Crystal record: Lu2Sc2CS3 (Cmmm)

This crystal was modelled from Sc4CS3 (Cmmm) by replacing 50% of the Sc by Lu in an ordered pattern.

Method
VASP relaxed the cell in r2SCAN, with PBE PAW potentials (C, S, Sc_sv, Lu), a 520 eV cutoff, Gaussian smearing of 0.1 eV. That geometry also served for the hybrid HSE06 (VASP). A copy was also relaxed with PBEsol (VASP) and the machine-learned potential PET-OMAD-S.

Computing times, on virtual CPUs of a shared Intel Xeon server
Method | k-points | One run
r2SCAN (VASP) | 7×7×11 | not given
r2SCAN (GPAW) | 7×7×11 | 5.2 min on 8 CPUs
PBEsol (VASP) | 7×7×11 | not given
revTPSS (VASP) | 7×7×11 | not given
TM (VASP) | 7×7×11 | not given
HSE06 (VASP) | 6×6×10 | not given
PET-OMAD-S | n/a | under 1 s on 1 CPU
One run is the wall time to compute the 8-atom cell from scratch, at fixed geometry with those k-points, plus any analysis of its bands, orbitals and charges, which differs between methods. HSE06 (VASP) takes its exact exchange from every second k-point along each axis.

The formation energy's elemental references include diamond-cubic C and the S8 molecule. HSE06 tends to make a metal's bands too wide and its moments too large, so a GGA is often nearer to measurement. The density of states is a broadened average over interpolated bands, and can be 20% or more from the value at the Fermi level itself.

Structure
The crystal is orthorhombic (Cmmm). Its primitive cell in POSCAR format:
Lu2Sc2CS3
1.0
3.7454 -5.1828 0
3.7454 5.1828 0
0 0 3.639
C S Sc Lu
1 3 2 2
Direct
0.5 0.5 0.5
0 0 0.5
0 0.5 0
0.5 0 0
0.2895 0.2895 0
0.7105 0.7105 0
0.7313 0.2687 0.5
0.2687 0.7313 0.5

Properties
Method | Formation energy (eV/atom) | Volume per atom (Å³) | Bulk modulus (GPa) | Density of states within 0.4 eV of E_F (states/eV per atom)
r2SCAN | −1.857 | 17.66 | n/a | 0.29
HSE06 | n/a | n/a | n/a | 0.23
PBEsol | −1.693 | 17.05 | n/a | 0.29
PET-OMAD-S | −1.629 | 16.99 | 104 | n/a

It has no band gap in r2SCAN, and the states at the Fermi level are mainly Sc d and Lu d. It has none in HSE06 either.

Stability
At 0 K, PET-OMAD-S finds no imaginary vibration in a supercell of 64 atoms. Its r2SCAN energy of mixing from Sc4CS3 and Lu4CS3 in the Cmmm structure is +24 meV/atom.